NbMn10Bi5 (I422)

The starting structure is that of Hf10VSb5 (I422), with Hf replaced by Mn, V replaced by Nb, and Sb replaced by Bi.

VASP relaxed the atoms and the lattice in PBE, with PBE PAW potentials (Mn_pv, Nb_pv, Bi), a 520 eV cutoff, Gaussian smearing of 0.1 eV and 5×5×5 k-points along the computed cell's own vectors. The spins are collinear and spin–orbit coupling is left out, so no moment has an orbital part. An atom's moment is the part within a sphere round it, so the atoms' moments needn't add up to the cell's. In a test, such moments on V to Ni lay typically 0.2 to 0.4 μB from measured ordered moments. In a test, a search of spin orders like the one below ended with antiparallel spins for three in four known antiferromagnets, and with parallel ones for seven in eight ferromagnets.

Computing times, on virtual CPUs of a shared Intel Xeon server
Method | k-points | Work | Runs | Total CPU time
PBE (VASP) | 5×5×5 | 1 cell of 16 atoms, relaxed | 5 | 6 h
A total includes any relaxation, mostly from another method's geometry, and further runs for band edges, spin states, other properties or references, whose cells and meshes can differ.

A machine-learned potential finds that the relaxed structure, once disturbed, distorts and gains about 40 meV per atom or more. The PBE formation energy is against the pure elements, each relaxed by the same method, and has no fitted corrections. In a test on known compounds, such values lay typically 0.05 eV per atom from measured enthalpies, and over 0.18 in one case of ten.

Net spin moment of the 16-atom cell: PBE gives 33.32 μB
Formation energy: PBE gives 0.484 eV/atom
Volume: PBE gives 19.24 Å³ per atom

In PBE the state given has antiparallel spins that don't cancel, and no gap or one of under 0.1 eV. Its spins started with sizes of 4 μB on Mn. The crystal was first relaxed from a start with parallel spins, and two other patterns of signs were then tried at that geometry. The first state is the one given. The nearest other had antiparallel spins that don't cancel, with a net moment of 26.83 μB for this cell, and lay 23 meV per atom of Mn above it. An order that wasn't tried may lie lower. The relaxation kept the symmetry of the atoms and their starting spins. Any distortions of under 0.02 Å were then averaged out.

As the formation energy is positive, the crystal is unstable against its elements in this method.

The crystal is tetragonal, I422 (No. 97), with a = 10.512 Å, c = 5.573 Å. These and the sites are of the conventional cell, and the computed one has 16 atoms.

Element | Site | Position | Spin moment in PBE (μB)
Mn | 16k | 0.2322, 0.0729, 0.2911 | 3.43
Mn | 4c | 0, 1/2, 0 | 3.36
Nb | 2b | 0, 0, 1/2 | −1.02
Bi | 8j | 0.1665, 0.3335, 1/4 | −0.18
Bi | 2a | 0, 0, 0 | −0.08